Relaxed structures: Cd6Zn12Se6AsTe11

A second As atom was put on Te sites at different distances from the first, in As-doped CdZn2SeTe2. All runs used one cell of 36 atoms, in which the atoms and the lattice relaxed.

Cd6Zn12Se6AsTe11 (Cm), relaxed in r2SCAN:
{"group": "Cm", "cell": {"a": 14.385, "b": 12.667, "c": 12.311, "beta": 115.7}, "sites": [["As", "2a", 0.0004, 0.5, 0.8962], ["Cd", "2a", 0.0068, 0, 0.2444], ["Cd", "2a", 0.0101, 0, 0.7451], ["Cd", "4b", 0.0086, 0.333, 0.2448], ["Cd", "4b", 0.0089, 0.3506, 0.7541], ["Se", "2a", 0.1746, 0, 0.2053], ["Se", "2a", 0.1781, 0, 0.7084], ["Se", "4b", 0.1733, 0.3337, 0.7063], ["Se", "4b", 0.1755, 0.3338, 0.2048], ["Te", "2a", 0.3211, 0.5, 0.0313], ["Te", "2a", 0.3234, 0.5, 0.5328], ["Te", "2a", 0.4999, 0, 0.3901], ["Te", "4b", 0.0003, 0.1696, 0.8891], ["Te", "4b", 0.0005, 0.1666, 0.3907], ["Te", "4b", 0.3236, 0.1652, 0.0308], ["Te", "4b", 0.3251, 0.1667, 0.5353], ["Zn", "2a", 0.1573, 0.5, 0.0812], ["Zn", "2a", 0.1694, 0.5, 0.5954], ["Zn", "2a", 0.3217, 0, 0.4058], ["Zn", "2a", 0.3359, 0, 0.9032], ["Zn", "4b", 0.1697, 0.1663, 0.5954], ["Zn", "4b", 0.1703, 0.167, 0.095], ["Zn", "4b", 0.3223, 0.3335, 0.9044], ["Zn", "4b", 0.3225, 0.3328, 0.4047]]}

Cd6Zn12Se6AsTe11 (Cm), relaxed in PBEsol:
{"group": "Cm", "cell": {"a": 14.258, "b": 12.557, "c": 12.219, "beta": 115.65}, "sites": [["As", "2a", 0.0004, 0.5, 0.8962], ["Cd", "2a", 0.0067, 0, 0.2444], ["Cd", "2a", 0.0097, 0, 0.7454], ["Cd", "4b", 0.0085, 0.3331, 0.2447], ["Cd", "4b", 0.0089, 0.3506, 0.7539], ["Se", "2a", 0.1743, 0, 0.2052], ["Se", "2a", 0.1776, 0, 0.7083], ["Se", "4b", 0.1731, 0.3336, 0.7063], ["Se", "4b", 0.1753, 0.334, 0.2047], ["Te", "2a", 0.3215, 0.5, 0.0318], ["Te", "2a", 0.3239, 0.5, 0.5331], ["Te", "2a", 0.4999, 0, 0.39], ["Te", "4b", 0.0003, 0.17, 0.8888], ["Te", "4b", 0.0006, 0.1667, 0.3905], ["Te", "4b", 0.3239, 0.165, 0.0311], ["Te", "4b", 0.3256, 0.1666, 0.5358], ["Zn", "2a", 0.1578, 0.5, 0.0817], ["Zn", "2a", 0.1695, 0.5, 0.5954], ["Zn", "2a", 0.3216, 0, 0.4057], ["Zn", "2a", 0.3352, 0, 0.9029], ["Zn", "4b", 0.1697, 0.1664, 0.5954], ["Zn", "4b", 0.17, 0.167, 0.0948], ["Zn", "4b", 0.3225, 0.3335, 0.9045], ["Zn", "4b", 0.3225, 0.3327, 0.4047]]}

Cd3Zn6Se3AsTe5 (P1), close pair, relaxed in r2SCAN:
36
Lattice="4.5198 -6.2777 5.5516 -4.5433 -6.2849 -5.5404 5.2034 0.0194 -11.1119" pbc="T T T"
Te 2.124 -6.288 -14.326
Zn 3.328 -6.27 -11.944
Se 2.523 -8.377 -10.808
Se 2.559 -4.184 -10.744
Zn 0.157 -8.372 -10.212
Zn 0.183 -4.178 -10.18
Te 6.629 -8.307 -8.806
Te -0.519 -6.278 -8.772
As 6.675 -4.182 -8.815
Cd 3.838 -8.362 -8.514
Cd 4.109 -4.177 -8.549
Te 3.152 -10.456 -6.764
Te 3.161 -6.233 -6.799
Te 3.162 -2.117 -6.806
Zn 7.598 -4.178 -6.592
Zn 7.677 -8.371 -6.383
Zn 0.555 -6.278 -6.36
Se -0.076 -8.361 -5.16
Se 7.066 -6.249 -5.242
Se -0.058 -4.183 -5.171
Zn 4.696 -6.264 -4.646
Zn -2.451 -4.187 -4.638
Te 3.987 -8.353 -3.215
Te 3.994 -4.171 -3.216
Cd 8.396 -6.271 -2.952
Cd 1.175 -8.162 -2.809
Cd 1.178 -4.396 -2.799
Te 0.526 -10.424 -1.22
Te 0.574 -2.126 -1.192
As 0.529 -6.274 -1.107
Zn 5.074 -8.356 -0.812
Zn 5.087 -4.177 -0.806
Se 4.398 -6.262 0.35
Zn 1.924 -6.114 0.857
Zn 2.071 -2.257 1.017
Cd 5.741 -6.277 2.62

Cd3Zn6Se3AsTe5 (P1), close pair, relaxed in PBEsol:
36
Lattice="4.4828 -6.2229 5.5054 -4.504 -6.23 -5.4961 5.1706 0.0168 -11.0303" pbc="T T T"
Te 2.112 -6.236 -14.219
Zn 3.305 -6.217 -11.858
Se 2.518 -8.304 -10.724
Se 2.55 -4.152 -10.662
Zn 0.163 -8.302 -10.135
Zn 0.188 -4.141 -10.106
Te 6.583 -8.236 -8.745
Te -0.513 -6.224 -8.708
As 6.629 -4.151 -8.749
Cd 4.081 -4.141 -8.488
Cd 3.819 -8.287 -8.448
Te 3.143 -6.174 -6.752
Te 3.142 -2.106 -6.759
Te 3.134 -10.365 -6.72
Zn 7.55 -4.142 -6.536
Zn 7.628 -8.3 -6.341
Zn 0.556 -6.224 -6.313
Se 7.022 -6.195 -5.202
Se -0.071 -8.29 -5.121
Se -0.052 -4.147 -5.128
Zn 4.665 -6.211 -4.615
Zn -2.432 -4.152 -4.605
Te 3.953 -8.282 -3.195
Te 3.957 -4.137 -3.194
Cd 8.335 -6.22 -2.93
Cd 1.171 -8.089 -2.794
Cd 1.17 -4.359 -2.779
Te 0.524 -10.331 -1.218
Te 0.574 -2.107 -1.189
As 0.528 -6.224 -1.102
Zn 5.038 -8.285 -0.811
Zn 5.049 -4.142 -0.805
Se 4.367 -6.21 0.348
Zn 1.919 -6.065 0.851
Zn 2.051 -2.232 1.002
Cd 5.699 -6.221 2.598

Cd3Zn6Se3AsTe5 (Cm), middle pair, relaxed in r2SCAN:
{"group": "Cm", "cell": {"a": 14.311, "b": 12.39, "c": 6.209, "beta": 115.39}, "sites": [["As", "2a", 0, 0.5, 0.2064], ["Cd", "2a", 0.0083, 0, 0.531], ["Cd", "4b", 0.0087, 0.3512, 0.5161], ["Se", "2a", 0.1773, 0, 0.9376], ["Se", "4b", 0.174, 0.3346, 0.9357], ["Te", "2a", 0.3212, 0.5, 0.5774], ["Te", "4b", 0.0005, 0.1706, 0.2211], ["Te", "4b", 0.3246, 0.1649, 0.5816], ["Zn", "2a", 0.1577, 0.5, 0.1515], ["Zn", "2a", 0.3347, 0, 0.8635], ["Zn", "4b", 0.1703, 0.1668, 0.1498], ["Zn", "4b", 0.3223, 0.3331, 0.8371]]}

Cd3Zn6Se3AsTe5 (Cm), middle pair, relaxed in PBEsol:
{"group": "Cm", "cell": {"a": 14.188, "b": 12.338, "c": 6.152, "beta": 115.64}, "sites": [["As", "2a", 0.0006, 0.5, 0.2082], ["Cd", "2a", 0.0078, 0, 0.5291], ["Cd", "4b", 0.0084, 0.3509, 0.514], ["Se", "2a", 0.1771, 0, 0.9378], ["Se", "4b", 0.1737, 0.3345, 0.9359], ["Te", "2a", 0.3216, 0.5, 0.5782], ["Te", "4b", 0.0009, 0.1703, 0.2228], ["Te", "4b", 0.3253, 0.1649, 0.5829], ["Zn", "2a", 0.1579, 0.5, 0.1503], ["Zn", "2a", 0.3341, 0, 0.8625], ["Zn", "4b", 0.1699, 0.1668, 0.1492], ["Zn", "4b", 0.3222, 0.333, 0.8371]]}

Cd3Zn6Se3AsTe5 (Cm), far pair, relaxed in r2SCAN:
{"group": "Cm", "cell": {"a": 14.318, "b": 12.433, "c": 12.39, "beta": 115.64}, "sites": [["As", "2a", 0.1785, 0, 0.469], ["As", "2a", 0.4997, 0, 0.1046], ["Cd", "2a", 0.0063, 0, 0.2768], ["Cd", "2a", 0.4941, 0.5, 0.7561], ["Cd", "4b", 0.4903, 0.1504, 0.2469], ["Cd", "4b", 0.4921, 0.1671, 0.7564], ["Se", "2a", 0.3238, 0.5, 0.2899], ["Se", "2a", 0.3247, 0.5, 0.7928], ["Se", "4b", 0.3236, 0.1656, 0.7931], ["Se", "4b", 0.3249, 0.1651, 0.2938], ["Te", "2a", 0.1794, 0, 0.9679], ["Te", "2a", 0.497, 0, 0.6053], ["Te", "4b", 0.001, 0.1666, 0.6058], ["Te", "4b", 0.1747, 0.3308, 0.4653], ["Te", "4b", 0.1762, 0.3347, 0.9685], ["Te", "4b", 0.4983, 0.3338, 0.1116], ["Zn", "2a", 0.1654, 0.5, 0.0984], ["Zn", "2a", 0.1771, 0.5, 0.5945], ["Zn", "2a", 0.3156, 0, 0.4059], ["Zn", "2a", 0.3445, 0, 0.9185], ["Zn", "4b", 0.1766, 0.1665, 0.0969], ["Zn", "4b", 0.1802, 0.1529, 0.5893], ["Zn", "4b", 0.3287, 0.3344, 0.4023], ["Zn", "4b", 0.3304, 0.3325, 0.9053]]}

Cd3Zn6Se3AsTe5 (Cm), far pair, relaxed in PBEsol:
{"group": "Cm", "cell": {"a": 14.198, "b": 12.315, "c": 12.306, "beta": 115.6}, "sites": [["As", "2a", 0.1781, 0, 0.4685], ["As", "2a", 0.4996, 0, 0.1046], ["Cd", "2a", 0.006, 0, 0.2762], ["Cd", "2a", 0.4942, 0.5, 0.7558], ["Cd", "4b", 0.4906, 0.1505, 0.2471], ["Cd", "4b", 0.4922, 0.1669, 0.7566], ["Se", "2a", 0.3242, 0.5, 0.29], ["Se", "2a", 0.3251, 0.5, 0.7928], ["Se", "4b", 0.3237, 0.1655, 0.793], ["Se", "4b", 0.3253, 0.165, 0.2938], ["Te", "2a", 0.179, 0, 0.9672], ["Te", "2a", 0.4967, 0, 0.605], ["Te", "4b", 0.0009, 0.1669, 0.6059], ["Te", "4b", 0.1741, 0.3307, 0.465], ["Te", "4b", 0.176, 0.3349, 0.9682], ["Te", "4b", 0.4983, 0.3341, 0.1119], ["Zn", "2a", 0.1659, 0.5, 0.0988], ["Zn", "2a", 0.177, 0.5, 0.5946], ["Zn", "2a", 0.316, 0, 0.4057], ["Zn", "2a", 0.344, 0, 0.918], ["Zn", "4b", 0.1765, 0.1665, 0.097], ["Zn", "4b", 0.18, 0.1533, 0.5895], ["Zn", "4b", 0.3287, 0.3343, 0.4027], ["Zn", "4b", 0.3307, 0.3326, 0.9055]]}
